Tetragonal ScPt2Ag from first principles

This crystal was built from ScPt2Zn (I4/mmm) by replacing Zn by Ag.

How was it computed?
The DFT code relaxed the cell in r2SCAN, with the DFT code's soft PAW datasets, plane waves to 500 eV, Gaussian smearing of 0.1 eV. A copy was also relaxed with the hybrid HSE06.

Computing times, on virtual CPUs of a shared AMD EPYC server
Method | k-points | One run
r2SCAN | 13×13×13 | 84 s on 1 CPU
r2SCAN+SOC | 13×13×13 | 73 s on 2 CPUs
HSE06 | 11×11×11 | 47 s on 8 CPUs
HSE12s | 11×11×11 | 56 s on 8 CPUs
One run is the wall time to compute the 4-atom cell from scratch, at fixed geometry with those k-points, plus any analysis of its bands, orbitals and charges, which differs between methods.

The plasma energy is the unscreened one, from the bands' slopes on the Fermi surface, which was sampled on a fine grid of its own, and not on the k-mesh. It is not the plasmon's energy, which is shifted by transitions between bands. Among metals that have been measured, Drude fits to optical data mostly come within 10% of such values for simple and noble metals. They are up to about 40% lower for transition metals and their compounds, and lower still for strongly correlated ones. The mean over directions is a root mean square. Spin-orbit coupling can matter with Pt: in tests on metals with 5d elements, it lowered the plasma energy by 5% typically and 17% at most. The resistivity is only the part that phonons cause in a perfect, ordered crystal, by the Boltzmann equation with harmonic phonons and no thermal expansion. In tests, half of 74 compounds measured 1.1 to 2 times r2SCAN's value, or 1.2 to 2.1 times PBEsol's, in part from their defects. A quarter measured more, carbides often several times as much, and a few about a third less than was computed. Spin-orbit coupling is left out, and can matter with Pt: in tests with Ta, W, Re, Ir and Pt, leaving it out put the resistivity 4 to 36% low. The mean over directions is the inverse of the mean conductivity, and is near a polycrystal's value. HSE06 tends to make a metal's bands too wide and its moments too large, so a GGA is often nearer to measurement.

Where are the atoms?
The crystal is tetragonal (I4/mmm). Its primitive cell in POSCAR format:
ScPt2Ag
1.0
-2.0581 2.0581 3.8887
2.0581 -2.0581 3.8887
2.0581 2.0581 -3.8887
Sc Ag Pt
1 1 2
Direct
0 0 0
0.5 0.5 0
0.75 0.25 0.5
0.25 0.75 0.5

What does the calculation predict?
Formation energy (eV/atom): r2SCAN gives −0.856, HSE06 gives −0.920
Volume per atom (Å³): r2SCAN gives 16.47, HSE06 gives 16.50
Resistivity from phonons at 300 K (mean over directions), in μΩ cm: r2SCAN gives 8.07
Drude plasma energy (mean over directions), in eV: r2SCAN gives 5.01

It has no band gap in r2SCAN. It has none in HSE06 or HSE12s either.

What is known of its stability?
At 0 K, r2SCAN finds no imaginary vibration in a supercell of 500 atoms.